Relaxed structures from a DFT study of interstitial Na in ZrO2 (Pca21)

They can include metastable forms and reference structures, such as a clean host or a free molecule. Learned potentials proposed many of the starting structures, and made any amorphous part.

A periodic cell (NaO128Zr64, atomic moments summing to 0.7 μB), relaxed in r2SCAN:
193
Lattice="0 10.1442 10.1948 0 10.1442 -10.1948 -10.5722 10.1442 0" pbc="T T T"
O -1.202 10.3 -8.907
O -3.878 15.009 -8.925
O -6.52 15.395 -8.919
O -9.138 20.097 -8.914
O -1.925 12.994 -8.383
O -7.21 18.086 -8.403
Zr -5.476 14.015 -7.65
Zr -8.123 16.399 -7.699
Zr -0.139 8.932 -7.628
Zr -2.802 11.319 -7.646
O -1.431 10.328 -6.362
O -4.056 14.998 -6.374
O -9.375 20.179 -6.381
O -6.775 15.393 -6.35
O -8.781 17.609 -6.011
O -5.997 12.979 -5.859
O -3.321 17.411 -5.854
O -0.743 7.953 -5.808
O -3.338 12.324 -5.82
O -0.694 13.031 -5.816
O -6.041 18.047 -5.831
O -8.623 22.489 -5.817
Zr -7.779 19.248 -5.163
Zr -2.488 8.961 -5.104
Zr -5.115 11.311 -5.103
Zr -2.457 14.018 -5.095
Zr -10.467 16.393 -5.079
Zr -4.997 16.376 -5.106
Zr -10.421 21.488 -5.087
Zr -7.761 13.912 -5.035
Na -7.684 16.549 -4.681
O -9.141 15.009 -3.872
O -6.296 15.25 -3.872
O -6.504 20.532 -3.853
O -1.215 5.27 -3.799
O -3.854 9.942 -3.809
O -6.497 10.32 -3.819
O -1.218 10.327 -3.817
O -3.75 15.052 -3.811
O -1.175 15.405 -3.811
O -9.143 20.122 -3.82
O -3.862 20.122 -3.822
O -9.134 25.176 -3.82
O -7.181 18.151 -3.399
O -1.907 7.933 -3.278
O -4.548 12.327 -3.299
O -7.194 12.961 -3.268
O -1.91 13.009 -3.275
O -4.534 17.428 -3.31
O -1.933 18.112 -3.276
O -9.853 22.483 -3.266
O -7.223 23.183 -3.258
O -9.766 17.423 -3.203
Zr -0.083 3.938 -2.556
Zr -5.446 8.95 -2.551
Zr -0.155 8.959 -2.554
Zr -2.797 11.318 -2.552
Zr -0.15 14.034 -2.557
Zr -5.453 19.129 -2.613
Zr -2.809 6.253 -2.541
Zr -8.1 11.293 -2.538
Zr -5.407 14.002 -2.536
Zr -2.769 16.416 -2.538
Zr -8.086 21.486 -2.541
Zr -8.001 16.811 -2.015
O -1.438 5.246 -1.258
O -4.07 9.953 -1.268
O -6.717 10.316 -1.267
O -1.429 10.325 -1.265
O -4.046 15.021 -1.271
O -6.688 15.353 -1.263
O -1.421 15.392 -1.263
O -9.37 20.112 -1.252
O -4.078 20.067 -1.268
O -6.668 20.486 -1.297
O -9.345 25.159 -1.277
O -9.352 15.127 -1.239
O -6.172 17.929 -0.909
O -0.742 18.074 -0.755
O -0.69 2.892 -0.724
O -3.35 7.252 -0.718
O -5.991 7.943 -0.728
O -0.692 7.95 -0.716
O -8.653 12.342 -0.734
O -3.357 12.331 -0.727
O -6.007 13.003 -0.706
O -0.708 13.023 -0.72
O -3.392 17.416 -0.726
O -8.634 22.46 -0.706
O -3.348 22.459 -0.734
O -5.99 23.17 -0.728
O -8.645 27.542 -0.739
O -8.681 17.336 -0.202
Zr -2.489 3.863 -0.011
Zr -5.13 6.242 -0.006
Zr -7.771 8.947 -0.004
Zr -2.483 8.956 -0.005
Zr -10.428 11.326 0.001
Zr -5.133 11.315 0.005
Zr -7.786 14.029 -0.007
Zr -2.475 14.018 0.002
Zr -5.116 16.364 -0.019
Zr -2.484 19.101 0.004
Zr -7.771 19.176 0.026
Zr -10.432 21.472 0.014
Zr -5.115 21.466 -0.014
Zr -7.764 24.168 -0.014
Zr -10.419 26.531 -0.027
Zr -10.509 16.371 0.085
O -1.272 5.216 1.305
O -3.869 9.94 1.279
O -6.505 10.32 1.275
O -1.244 10.328 1.283
O -9.192 14.977 1.305
O -3.876 15.02 1.274
O -6.528 15.419 1.271
O -1.227 15.403 1.286
O -9.189 20.093 1.305
O -3.859 20.102 1.28
O -6.501 20.476 1.266
O -9.16 25.156 1.263
O -9.877 27.558 1.739
O -4.582 7.239 1.829
O -1.944 7.933 1.806
O -9.869 12.323 1.825
O -4.585 12.329 1.836
O -7.225 13.04 1.821
O -1.938 13.024 1.828
O -4.588 17.414 1.785
O -1.936 18.091 1.833
O -9.874 22.479 1.838
O -4.578 22.48 1.817
O -7.231 23.154 1.812
O -7.218 18.136 1.895
O -9.978 17.319 2.018
Zr -2.81 6.232 2.527
Zr -5.452 8.934 2.544
Zr -2.816 11.321 2.534
Zr -8.102 11.351 2.52
Zr -5.459 14.047 2.539
Zr -8.116 16.414 2.521
Zr -2.817 16.398 2.542
Zr -8.103 21.459 2.544
Zr -0.155 3.877 2.558
Zr -0.182 8.956 2.575
Zr -0.162 14.042 2.555
Zr -5.45 19.094 2.562
O -1.422 5.262 3.833
O -4.075 9.948 3.828
O -1.436 10.338 3.833
O -6.692 10.364 3.793
O -9.346 15.016 3.84
O -4.076 15.029 3.822
O -6.717 15.42 3.813
O -1.446 15.409 3.847
O -9.364 20.096 3.842
O -4.068 20.098 3.833
O -6.719 20.472 3.823
O -9.392 25.258 3.809
O -0.707 7.986 4.425
O -3.335 12.333 4.371
O -5.986 13.049 4.374
O -0.697 13.036 4.379
O -8.614 17.39 4.407
O -3.365 17.413 4.353
O -5.976 18.112 4.402
O -8.653 22.457 4.353
Zr -2.482 8.971 5.1
Zr -5.104 11.358 5.075
Zr -7.768 14.048 5.086
Zr -2.48 14.022 5.108
Zr -10.4 16.406 5.082
Zr -5.123 16.397 5.091
Zr -7.765 19.098 5.096
Zr -10.425 21.468 5.106
O -1.221 10.336 6.383
O -3.852 15.033 6.374
O -6.495 15.407 6.371
O -9.151 20.094 6.381
O -4.558 12.351 6.91
O -1.905 13.032 6.924
O -9.862 17.404 6.929
O -4.567 17.403 6.924
O -7.218 18.099 6.93
O -9.845 22.487 6.912
Zr -0.162 8.952 7.641
Zr -2.79 11.342 7.638
Zr -5.45 14.037 7.637
Zr -8.087 16.4 7.635
O -1.433 10.331 8.933
O -4.071 15.019 8.921
O -6.709 15.402 8.921
O -9.37 20.095 8.934

A periodic cell (NaO64Zr32, net moment 1 μB), relaxed in HSE06:
97
Lattice="10.5722 0 0 5.2861 -10.1442 0 5.2861 0 -10.1948" pbc="T T T"
Zr 10.715 -8.968 -10.161
Zr 16.023 -8.964 -10.193
Zr 18.651 -6.265 -10.189
Zr 13.379 -1.199 -10.186
Zr 8.1 -1.124 -10.155
Zr 15.93 -3.922 -10.096
O 14.676 -9.995 -8.918
O 19.926 -9.987 -8.912
O 11.981 -5.279 -8.942
O 17.247 -5.308 -8.891
O 9.342 -4.889 -8.923
O 14.591 -4.94 -8.884
O 6.695 -0.195 -8.883
O 12.02 -0.179 -8.914
O 11.271 -2.865 -8.495
O 11.289 -7.949 -8.365
O 16.579 -7.949 -8.382
O 8.653 -7.266 -8.387
O 13.941 -7.324 -8.408
O 13.94 -2.237 -8.426
O 8.67 -2.184 -8.309
O 5.909 -2.971 -8.183
Zr 18.327 -8.934 -7.669
Zr 7.762 -3.89 -7.686
Zr 13.004 -3.899 -7.688
Zr 13.056 -8.985 -7.646
Zr 15.678 -6.278 -7.623
Zr 10.411 -6.245 -7.648
Zr 5.109 -1.218 -7.609
Zr 10.438 -1.23 -7.608
O 14.423 -9.977 -6.366
O 9.157 -9.939 -6.391
O 6.523 -5.296 -6.359
O 11.739 -5.166 -6.399
O 9.129 -4.885 -6.359
O 14.359 -4.917 -6.354
O 11.777 -0.107 -6.374
O 6.492 -0.199 -6.344
O 12.387 -2.688 -6.014
O 12.516 -7.969 -5.856
O 15.156 -7.317 -5.865
O 7.253 -7.945 -5.824
O 9.898 -7.258 -5.838
O 7.278 -2.882 -5.83
O 4.527 -2.232 -5.795
O 9.868 -2.183 -5.787
Zr 16.033 -8.951 -5.083
Zr 10.761 -8.941 -5.098
Zr 8.133 -6.283 -5.081
Zr 5.614 -3.907 -5.113
Zr 10.697 -3.898 -5.071
Zr 8.116 -1.18 -5.092
Zr 13.373 -1.043 -5.14
Zr 13.399 -6.379 -5.02
Na 13.508 -3.734 -4.684
O 12.05 -5.263 -3.88
O 14.891 -5.066 -3.899
O 14.67 -9.975 -3.815
O 9.38 -9.92 -3.844
O 6.863 -5.21 -3.815
O 9.432 -4.889 -3.791
O 6.73 -0.175 -3.81
O 12.031 -0.149 -3.81
O 3.396 -2.137 -3.385
O 6.06 -7.925 -3.308
O 11.343 -7.921 -3.31
O 13.981 -7.351 -3.283
O 8.705 -7.267 -3.266
O 6.055 -2.855 -3.311
O 8.696 -2.21 -3.291
O 11.391 -2.845 -3.205
Zr 5.118 -1.181 -2.601
Zr 13.056 -8.994 -2.526
Zr 7.799 -8.934 -2.535
Zr 5.168 -6.284 -2.534
Zr 10.512 -6.21 -2.547
Zr 7.814 -3.87 -2.526
Zr 10.433 -1.186 -2.538
Zr 13.134 -3.469 -2.006
O 9.186 -9.955 -1.285
O 14.415 -9.988 -1.26
O 6.523 -5.268 -1.282
O 3.873 -4.947 -1.264
O 6.479 -0.207 -1.261
O 11.791 -5.156 -1.232
O 9.145 -4.907 -1.25
O 1.197 -0.162 -1.244
O 4.388 -2.381 -0.924
O 12.494 -7.942 -0.751
O 7.177 -2.868 -0.754
O 7.22 -7.961 -0.733
O 4.564 -7.299 -0.72
O 9.891 -7.262 -0.734
O 9.864 -2.223 -0.737
O 1.875 -2.937 -0.212
Zr 8.11 -6.298 -0.012
Zr 5.455 -3.936 -0.036

A periodic cell (NaO64Zr32, net moment 1 μB), relaxed in HSE06:
97
Lattice="10.5722 0 0 5.2861 -10.1442 0 5.2861 0 -10.1948" pbc="T T T"
Zr 16.216 -8.974 -10.189
Zr 18.672 -6.215 -10.192
Zr 16.038 -3.874 -10.178
Zr 10.74 -3.842 -10.174
Zr 13.433 -1.194 -10.184
Zr 8.13 -1.287 -10.133
Na 13.589 -8.745 -9.876
O 14.881 -10.124 -9.006
O 20.027 -9.954 -8.904
O 12.022 -5.161 -8.906
O 17.293 -5.229 -8.906
O 9.374 -4.88 -8.91
O 14.655 -4.864 -8.913
O 6.823 -0.076 -8.881
O 12.164 -0.119 -8.909
O 11.32 -7.805 -8.508
O 16.615 -7.932 -8.383
O 8.665 -7.259 -8.409
O 13.882 -7.238 -8.36
O 6.059 -2.822 -8.411
O 11.336 -2.82 -8.396
O 8.68 -2.251 -8.379
O 13.984 -2.192 -8.372
Zr 15.66 -6.29 -7.658
Zr 18.403 -8.921 -7.609
Zr 10.405 -6.225 -7.637
Zr 7.763 -3.905 -7.613
Zr 13.078 -3.846 -7.615
Zr 5.174 -1.163 -7.628
Zr 10.451 -1.181 -7.616
Zr 12.861 -8.857 -7.334
O 9.154 -9.994 -6.367
O 14.428 -9.983 -6.368
O 6.487 -5.273 -6.363
O 11.796 -5.254 -6.351
O 9.143 -4.888 -6.352
O 14.447 -4.878 -6.357
O 11.805 -0.175 -6.369
O 6.544 -0.314 -6.248
O 9.831 -7.273 -5.882
O 15.097 -7.302 -5.88
O 7.212 -7.945 -5.83
O 7.236 -2.917 -5.808
O 12.496 -2.873 -5.827
O 4.573 -2.224 -5.849
O 9.863 -2.218 -5.814
O 12.492 -7.923 -5.589
Zr 10.718 -8.96 -5.077
Zr 16.01 -8.966 -5.132
Zr 8.103 -6.257 -5.088
Zr 5.473 -3.886 -5.091
Zr 10.736 -3.894 -5.067
Zr 8.115 -1.203 -5.073
Zr 13.397 -1.203 -5.098
Zr 13.425 -6.19 -5.041
O 9.335 -9.988 -3.827
O 14.657 -9.961 -3.818
O 6.747 -5.242 -3.798
O 12.025 -5.242 -3.792
O 9.383 -4.909 -3.8
O 14.69 -4.907 -3.803
O 6.724 -0.173 -3.781
O 11.995 -0.196 -3.828
O 5.996 -7.937 -3.374
O 8.674 -7.297 -3.327
O 13.965 -7.253 -3.261
O 11.302 -2.864 -3.269
O 6.023 -2.843 -3.29
O 3.38 -2.224 -3.306
O 8.677 -2.189 -3.258
O 11.272 -7.956 -3.193
Zr 7.74 -8.959 -2.615
Zr 13.071 -8.947 -2.576
Zr 7.763 -3.85 -2.555
Zr 5.119 -1.16 -2.55
Zr 5.171 -6.287 -2.513
Zr 10.399 -6.291 -2.501
Zr 13.067 -3.884 -2.543
Zr 10.436 -1.166 -2.535
O 9.101 -9.971 -1.286
O 14.43 -9.948 -1.267
O 6.48 -5.159 -1.258
O 3.85 -4.878 -1.262
O 9.136 -4.865 -1.264
O 6.538 -0.203 -1.26
O 11.772 -5.249 -1.249
O 1.207 -0.105 -1.249
O 7.102 -7.727 -0.949
O 4.573 -2.208 -0.771
O 12.547 -7.921 -0.75
O 4.54 -7.251 -0.75
O 9.819 -7.298 -0.666
O 1.943 -2.881 -0.747
O 7.242 -2.849 -0.725
O 9.904 -2.182 -0.727
Zr 5.406 -8.918 -0.007
Zr 8.055 -6.099 -0.001

A periodic cell (NaO64Zr32, net moment 1 μB), relaxed in DD-RSH-CAM:
97
Lattice="10.5722 0 0 5.2861 -10.1442 0 5.2861 0 -10.1948" pbc="T T T"
Zr 16.016 -8.956 -10.18
Zr 13.392 -6.301 -10.193
Zr 18.647 -6.27 -10.182
Zr 13.373 -1.203 -10.168
Zr 10.716 -8.96 -10.146
Zr 15.926 -3.915 -10.083
Zr 8.096 -1.128 -10.149
O 14.694 -10.014 -8.916
O 19.954 -10.009 -8.903
O 12.001 -5.26 -8.941
O 17.273 -5.29 -8.883
O 14.612 -4.96 -8.873
O 9.36 -4.905 -8.912
O 6.721 -0.174 -8.875
O 12.044 -0.157 -8.905
O 11.285 -2.841 -8.503
O 11.304 -7.926 -8.389
O 16.592 -7.929 -8.401
O 8.666 -7.291 -8.417
O 13.954 -7.347 -8.433
O 13.954 -2.259 -8.446
O 8.682 -2.208 -8.34
O 5.927 -2.95 -8.206
Zr 18.331 -8.93 -7.654
Zr 7.765 -3.885 -7.669
Zr 13.009 -3.899 -7.676
Zr 13.059 -8.981 -7.635
Zr 10.41 -6.251 -7.637
Zr 15.679 -6.284 -7.61
Zr 5.112 -1.226 -7.589
Zr 10.43 -1.23 -7.602
O 9.131 -9.959 -6.382
O 14.396 -9.997 -6.361
O 6.492 -5.277 -6.351
O 11.696 -5.137 -6.408
O 14.319 -4.951 -6.352
O 11.754 -0.101 -6.363
O 9.101 -4.904 -6.346
O 6.467 -0.179 -6.335
O 12.397 -2.686 -6.01
O 7.231 -7.924 -5.85
O 12.497 -7.946 -5.878
O 9.881 -7.281 -5.86
O 15.136 -7.344 -5.886
O 7.266 -2.859 -5.848
O 4.525 -2.256 -5.813
O 9.857 -2.203 -5.816
Zr 10.758 -8.935 -5.083
Zr 16.03 -8.947 -5.069
Zr 8.13 -6.289 -5.069
Zr 5.624 -3.896 -5.088
Zr 10.696 -3.892 -5.056
Zr 8.116 -1.183 -5.077
Zr 13.367 -1.054 -5.126
Zr 13.4 -6.39 -4.997
Na 13.518 -3.75 -4.692
O 12.072 -5.247 -3.879
O 14.91 -5.079 -3.893
O 14.697 -9.995 -3.808
O 9.404 -9.944 -3.837
O 6.891 -5.185 -3.811
O 9.462 -4.907 -3.78
O 6.755 -0.158 -3.799
O 12.056 -0.124 -3.801
O 3.415 -2.159 -3.399
O 6.08 -7.897 -3.333
O 11.361 -7.902 -3.332
O 14.002 -7.373 -3.299
O 8.722 -7.291 -3.293
O 6.075 -2.831 -3.323
O 8.713 -2.233 -3.315
O 11.406 -2.826 -3.22
Zr 5.123 -1.185 -2.588
Zr 13.061 -8.988 -2.51
Zr 7.805 -8.927 -2.521
Zr 5.171 -6.292 -2.517
Zr 10.518 -6.219 -2.534
Zr 7.823 -3.863 -2.511
Zr 10.433 -1.19 -2.523
Zr 13.135 -3.464 -2.004
O 9.165 -9.966 -1.276
O 6.499 -5.247 -1.279
O 3.857 -4.955 -1.251
O 6.457 -0.184 -1.251
O 14.39 -10.006 -1.249
O 11.768 -5.141 -1.227
O 9.123 -4.922 -1.238
O 1.173 -0.144 -1.235
O 4.386 -2.387 -0.931
O 7.204 -7.934 -0.761
O 12.474 -7.918 -0.775
O 9.873 -7.282 -0.76
O 7.161 -2.845 -0.773
O 9.84 -2.246 -0.763
O 4.549 -7.32 -0.743
O 1.848 -2.916 -0.242
Zr 5.45 -3.929 -0.023

A periodic cell (NaO64Zr32, net moment 1 μB), relaxed in DD-RSH-CAM:
97
Lattice="10.5722 0 0 5.2861 -10.1442 0 5.2861 0 -10.1948" pbc="T T T"
Zr 16.228 -8.962 -10.166
Zr 10.688 -8.911 -10.188
Zr 18.673 -6.219 -10.178
Zr 13.332 -6.111 -10.176
Zr 16.035 -3.871 -10.165
Zr 10.739 -3.837 -10.16
Zr 13.427 -1.198 -10.172
Zr 8.132 -1.299 -10.122
Na 13.603 -8.764 -9.881
O 9.622 -0.002 -9.013
O 20.059 -9.977 -8.899
O 17.321 -5.208 -8.9
O 12.044 -5.134 -8.895
O 9.399 -4.898 -8.901
O 14.68 -4.885 -8.905
O 6.852 -0.059 -8.88
O 12.196 -0.087 -8.904
O 11.334 -7.786 -8.515
O 16.632 -7.907 -8.394
O 8.681 -7.281 -8.431
O 13.898 -7.253 -8.378
O 6.071 -2.801 -8.432
O 11.353 -2.793 -8.419
O 8.698 -2.273 -8.398
O 14 -2.213 -8.397
Zr 18.412 -8.91 -7.591
Zr 15.661 -6.294 -7.64
Zr 10.403 -6.232 -7.623
Zr 7.764 -3.9 -7.598
Zr 13.081 -3.838 -7.6
Zr 5.173 -1.174 -7.613
Zr 10.452 -1.189 -7.602
Zr 12.862 -8.852 -7.331
O 9.139 -10.006 -6.359
O 14.415 -9.996 -6.364
O 6.462 -5.253 -6.353
O 11.782 -0.153 -6.368
O 11.764 -5.228 -6.344
O 9.117 -4.907 -6.344
O 14.42 -4.892 -6.347
O 6.526 -0.294 -6.243
O 9.812 -7.296 -5.899
O 15.088 -7.316 -5.89
O 12.48 -2.845 -5.851
O 4.557 -2.244 -5.873
O 7.197 -7.925 -5.848
O 7.216 -2.893 -5.834
O 9.844 -2.239 -5.838
O 12.469 -7.9 -5.611
Zr 10.717 -8.953 -5.065
Zr 16.006 -8.959 -5.119
Zr 8.097 -6.264 -5.072
Zr 5.469 -3.88 -5.077
Zr 10.734 -3.885 -5.051
Zr 8.107 -1.201 -5.07
Zr 13.394 -1.204 -5.087
Zr 13.419 -6.194 -5.026
O 9.358 -10.006 -3.82
O 14.676 -9.975 -3.811
O 6.773 -5.221 -3.789
O 12.054 -5.217 -3.786
O 9.411 -4.933 -3.792
O 14.711 -4.925 -3.799
O 6.745 -0.153 -3.771
O 12.014 -0.179 -3.826
O 6.009 -7.912 -3.384
O 8.685 -7.316 -3.341
O 13.976 -7.275 -3.284
O 6.035 -2.824 -3.309
O 11.317 -2.84 -3.292
O 3.393 -2.244 -3.333
O 8.688 -2.213 -3.284
O 11.287 -7.937 -3.213
Zr 7.741 -8.956 -2.604
Zr 13.076 -8.944 -2.561
Zr 5.167 -6.287 -2.506
Zr 10.401 -6.301 -2.481
Zr 13.071 -3.877 -2.531
Zr 7.766 -3.844 -2.538
Zr 5.121 -1.169 -2.538
Zr 10.433 -1.171 -2.527
O 9.06 -10.006 -1.291
O 14.406 -9.966 -1.257
O 3.825 -4.897 -1.254
O 9.112 -4.886 -1.254
O 6.511 -0.184 -1.255
O 1.169 -0.085 -1.253
O 6.457 -5.154 -1.246
O 11.75 -5.232 -1.242
O 7.112 -7.73 -0.944
O 12.536 -7.898 -0.769
O 4.533 -7.268 -0.774
O 1.923 -2.86 -0.769
O 4.554 -2.235 -0.792
O 9.883 -2.206 -0.751
O 9.816 -7.323 -0.684
O 7.224 -2.829 -0.748

A periodic cell (NaO64Zr32, net moment 1 μB), relaxed in HSE06:
97
Lattice="10.5722 0 0 5.2861 -10.1442 0 5.2861 0 -10.1948" pbc="T T T"
Zr 13.336 -6.284 -10.161
Zr 16.005 -3.884 -10.19
Zr 8.068 -1.168 -10.183
Zr 18.675 -6.291 -10.144
O 14.642 -9.95 -8.913
O 19.976 -9.972 -8.935
O 12.024 -5.159 -8.906
O 17.302 -5.249 -8.896
O 9.366 -4.867 -8.909
O 14.654 -4.879 -8.907
O 11.967 -0.201 -8.908
O 6.723 -0.105 -8.896
O 11.398 -7.73 -8.597
O 16.525 -7.92 -8.396
O 13.961 -7.248 -8.398
O 5.989 -2.881 -8.395
O 11.259 -2.848 -8.372
O 8.599 -2.182 -8.372
O 13.933 -2.21 -8.419
O 8.683 -7.3 -8.309
Zr 13.096 -8.912 -7.652
Zr 18.14 -8.974 -7.636
Zr 15.688 -6.214 -7.642
Zr 10.453 -6.1 -7.647
Zr 7.75 -3.875 -7.628
Zr 13.047 -3.841 -7.629
Zr 5.084 -1.291 -7.584
Zr 10.359 -1.192 -7.635
Na 10.195 -8.747 -7.324
O 8.902 -10.131 -6.458
O 14.33 -9.955 -6.357
O 6.494 -5.229 -6.358
O 11.767 -5.159 -6.356
O 9.131 -4.868 -6.366
O 14.413 -4.879 -6.362
O 11.622 -0.118 -6.356
O 6.391 -0.075 -6.333
O 12.463 -7.805 -5.956
O 15.124 -7.258 -5.861
O 7.159 -2.822 -5.861
O 7.172 -7.934 -5.831
O 9.901 -7.24 -5.808
O 12.45 -2.821 -5.85
O 4.536 -2.25 -5.829
O 9.802 -2.192 -5.827
Zr 15.952 -8.921 -5.058
Zr 8.126 -6.29 -5.106
Zr 13.385 -6.228 -5.09
Zr 5.452 -3.906 -5.064
Zr 10.709 -3.846 -5.066
Zr 8.045 -1.162 -5.076
Zr 13.334 -1.185 -5.066
Zr 10.928 -8.858 -4.783
O 9.353 -9.982 -3.824
O 14.633 -9.992 -3.818
O 6.728 -5.271 -3.813
O 11.993 -5.254 -3.804
O 9.341 -4.878 -3.81
O 14.643 -4.889 -3.804
O 11.983 -0.174 -3.821
O 6.676 -0.308 -3.702
O 6.002 -7.946 -3.281
O 8.685 -7.297 -3.325
O 13.954 -7.275 -3.33
O 5.978 -2.916 -3.261
O 11.291 -2.873 -3.279
O 3.352 -2.22 -3.266
O 8.643 -2.227 -3.301
O 11.293 -7.923 -3.038
Zr 7.776 -8.966 -2.584
Zr 10.392 -1.2 -2.554
Zr 13.067 -8.96 -2.53
Zr 5.114 -6.258 -2.543
Zr 10.365 -6.187 -2.493
Zr 7.743 -3.885 -2.542
Zr 13.05 -3.894 -2.518
Zr 5.101 -1.198 -2.53
O 9.131 -9.959 -1.271
O 14.45 -9.989 -1.278
O 3.833 -4.91 -1.251
O 9.099 -4.905 -1.254
O 1.22 -0.198 -1.279
O 6.467 -5.242 -1.25
O 11.763 -5.241 -1.242
O 6.494 -0.17 -1.23
O 7.222 -7.935 -0.822
O 4.54 -7.295 -0.779
O 9.837 -2.222 -0.762
O 9.826 -7.253 -0.714
O 1.913 -2.863 -0.72
O 7.192 -2.844 -0.742
O 4.541 -2.188 -0.712
O 12.516 -7.959 -0.64
Zr 5.476 -8.958 -0.07
Zr 10.713 -8.948 -0.024
Zr 5.453 -3.849 -0.005
Zr 8.097 -1.165 0

A periodic cell (NaO64Zr32, net moment 1 μB), relaxed in DD-RSH-CAM:
97
Lattice="10.5722 0 0 5.2861 -10.1442 0 5.2861 0 -10.1948" pbc="T T T"
Zr 13.334 -6.289 -10.152
Zr 16.002 -3.875 -10.178
Zr 10.735 -3.845 -10.185
Zr 8.072 -1.171 -10.174
Zr 13.384 -1.166 -10.183
Zr 18.676 -6.302 -10.127
O 14.67 -9.967 -8.905
O 20.018 -10.01 -8.937
O 12.041 -5.156 -8.892
O 17.325 -5.233 -8.89
O 9.39 -4.89 -8.9
O 14.674 -4.896 -8.902
O 11.991 -0.182 -8.899
O 6.765 -0.085 -8.902
O 11.386 -7.735 -8.583
O 16.534 -7.899 -8.414
O 13.968 -7.268 -8.416
O 6.007 -2.861 -8.416
O 11.275 -2.829 -8.396
O 8.621 -2.207 -8.399
O 13.949 -2.237 -8.439
O 8.684 -7.326 -8.328
Zr 18.123 -8.959 -7.613
Zr 13.098 -8.911 -7.641
Zr 15.687 -6.216 -7.631
Zr 10.455 -6.113 -7.627
Zr 7.753 -3.872 -7.617
Zr 13.044 -3.838 -7.614
Zr 5.083 -1.302 -7.574
Zr 10.359 -1.198 -7.623
Na 10.176 -8.765 -7.328
O 3.583 -0.009 -6.473
O 6.467 -5.209 -6.352
O 9.108 -4.885 -6.358
O 14.387 -4.897 -6.355
O 11.584 -0.085 -6.355
O 14.298 -9.978 -6.35
O 11.741 -5.138 -6.348
O 6.361 -0.06 -6.338
O 12.457 -7.784 -5.967
O 15.107 -7.277 -5.882
O 7.142 -2.802 -5.884
O 12.432 -2.792 -5.873
O 7.154 -7.908 -5.842
O 9.888 -7.254 -5.827
O 4.521 -2.272 -5.849
O 9.787 -2.211 -5.849
Zr 8.13 -6.293 -5.09
Zr 13.386 -6.231 -5.073
Zr 5.449 -3.902 -5.051
Zr 10.705 -3.837 -5.052
Zr 8.042 -1.175 -5.065
Zr 13.336 -1.189 -5.053
Zr 15.944 -8.909 -5.039
Zr 10.933 -8.853 -4.787
O 9.373 -9.995 -3.816
O 14.648 -10.007 -3.811
O 6.753 -5.25 -3.806
O 12.021 -5.229 -3.796
O 9.368 -4.892 -3.799
O 14.672 -4.908 -3.795
O 12.003 -0.153 -3.818
O 6.69 -0.294 -3.693
O 6.017 -7.925 -3.295
O 8.698 -7.311 -3.337
O 13.977 -7.293 -3.347
O 5.998 -2.893 -3.285
O 11.31 -2.844 -3.304
O 3.373 -2.238 -3.289
O 8.66 -2.245 -3.325
O 11.313 -7.898 -3.061
Zr 7.782 -8.958 -2.571
Zr 13.068 -8.951 -2.519
Zr 5.121 -6.262 -2.521
Zr 10.369 -6.192 -2.475
Zr 7.747 -3.877 -2.528
Zr 13.055 -3.885 -2.503
Zr 5.109 -1.199 -2.522
Zr 10.396 -1.201 -2.538
O 9.115 -9.974 -1.264
O 14.43 -10.004 -1.273
O 1.204 -0.179 -1.277
O 6.446 -5.221 -1.241
O 11.736 -5.215 -1.238
O 3.807 -4.931 -1.243
O 9.075 -4.924 -1.247
O 6.474 -0.155 -1.225
O 7.206 -7.917 -0.831
O 4.533 -7.316 -0.789
O 7.182 -2.826 -0.758
O 9.823 -2.242 -0.786
O 12.503 -7.938 -0.662
O 9.814 -7.272 -0.733
O 1.901 -2.841 -0.743
O 4.531 -2.212 -0.738
Zr 5.475 -8.96 -0.054
Zr 10.713 -8.945 -0.015
